Relaxed structures: VMoN2

In VMoN2, one V atom in 8 was replaced by Co, Ni or W. All runs used one cell of 32 atoms, in which the atoms and the lattice relaxed.

VMoN2 (P63/mmc), relaxed in r2SCAN+rVV10:
{"group": "P6_3/mmc", "cell": {"a": 2.773, "c": 11.0}, "sites": [["Mo", "2a", 0, 0, 0], ["N", "4f", "1/3", "2/3", 0.6339], ["V", "2b", 0, 0, 0.25]]}

Co substituting for V in VMoN2 (P63/mmc), 1 in 8, spin-polarized, relaxed in PBE:
{"group": "P-6m2", "cell": {"a": 5.599, "c": 11.018}, "sites": [["Co", "1a", 0, 0, 0], ["Mo", "2g", 0, 0, 0.2482], ["Mo", "6n", 0.5023, 0.0047, 0.2499], ["N", "2h", "1/3", "2/3", 0.3827], ["N", "2i", "2/3", "1/3", 0.1149], ["N", "6n", 0.1703, 0.3405, 0.1208], ["N", "6n", 0.3328, 0.1664, 0.3841], ["V", "1b", 0, 0, 0.5], ["V", "3j", 0.0039, 0.5019, 0], ["V", "3k", 0.0002, 0.5001, 0.5]]}

Co substituting for V in VMoN2 (P63/mmc), 1 in 8, spin-polarized, relaxed in r2SCAN+rVV10 (doubtful):
{"group": "P-6m2", "cell": {"a": 5.563, "c": 10.974}, "sites": [["Co", "1a", 0, 0, 0], ["Mo", "2g", 0, 0, 0.2484], ["Mo", "6n", 0.5031, 0.0062, 0.2499], ["N", "2h", "1/3", "2/3", 0.3826], ["N", "2i", "2/3", "1/3", 0.114], ["N", "6n", 0.1698, 0.3395, 0.1201], ["N", "6n", 0.333, 0.1665, 0.3846], ["V", "1b", 0, 0, 0.5], ["V", "3j", 0.0042, 0.5021, 0], ["V", "3k", 0.0005, 0.5003, 0.5]]}

Ni substituting for V in VMoN2 (P63/mmc), 1 in 8, relaxed in PBE:
{"group": "P-6m2", "cell": {"a": 5.608, "c": 11.008}, "sites": [["Mo", "2g", 0, 0, 0.2461], ["Mo", "6n", 0.5035, 0.007, 0.2504], ["N", "2h", "1/3", "2/3", 0.3825], ["N", "2i", "2/3", "1/3", 0.1144], ["N", "6n", 0.1723, 0.3446, 0.1237], ["N", "6n", 0.3328, 0.1664, 0.3844], ["Ni", "1a", 0, 0, 0], ["V", "1b", 0, 0, 0.5], ["V", "3j", 0.0047, 0.5023, 0], ["V", "3k", 0.0004, 0.5002, 0.5]]}

Ni substituting for V in VMoN2 (P63/mmc), 1 in 8, relaxed in r2SCAN+rVV10:
{"group": "P-6m2", "cell": {"a": 5.573, "c": 10.954}, "sites": [["Mo", "2g", 0, 0, 0.2458], ["Mo", "6n", 0.5052, 0.0105, 0.2503], ["N", "2h", "1/3", "2/3", 0.3821], ["N", "2i", "2/3", "1/3", 0.1134], ["N", "6n", 0.1723, 0.3446, 0.1232], ["N", "6n", 0.3327, 0.1664, 0.3848], ["Ni", "1a", 0, 0, 0], ["V", "1b", 0, 0, 0.5], ["V", "3j", 0.0052, 0.5026, 0], ["V", "3k", 0.0011, 0.5006, 0.5]]}

W substituting for V in VMoN2 (P63/mmc), 1 in 8, relaxed in PBE:
{"group": "P-6m2", "cell": {"a": 5.6, "c": 11.11}, "sites": [["Mo", "2g", 0, 0, 0.2542], ["Mo", "6n", 0.5015, 0.003, 0.2513], ["N", "2h", "1/3", "2/3", 0.3833], ["N", "2i", "2/3", "1/3", 0.1171], ["N", "6n", 0.1686, 0.3373, 0.1179], ["N", "6n", 0.3335, 0.1668, 0.3839], ["V", "1b", 0, 0, 0.5], ["V", "3j", 0.5007, 0.0014, 0], ["V", "3k", 0.001, 0.5005, 0.5], ["W", "1a", 0, 0, 0]]}

W substituting for V in VMoN2 (P63/mmc), 1 in 8, relaxed in r2SCAN+rVV10:
{"group": "P-6m2", "cell": {"a": 5.56, "c": 11.072}, "sites": [["Mo", "2g", 0, 0, 0.2542], ["Mo", "6n", 0.5024, 0.0047, 0.2513], ["N", "2h", "1/3", "2/3", 0.3836], ["N", "2i", "2/3", "1/3", 0.1162], ["N", "6n", 0.1687, 0.3374, 0.1175], ["N", "6n", 0.3336, 0.1668, 0.3846], ["V", "1b", 0, 0, 0.5], ["V", "3j", 0.5006, 0.0012, 0], ["V", "3k", 0.0012, 0.5006, 0.5], ["W", "1a", 0, 0, 0]]}
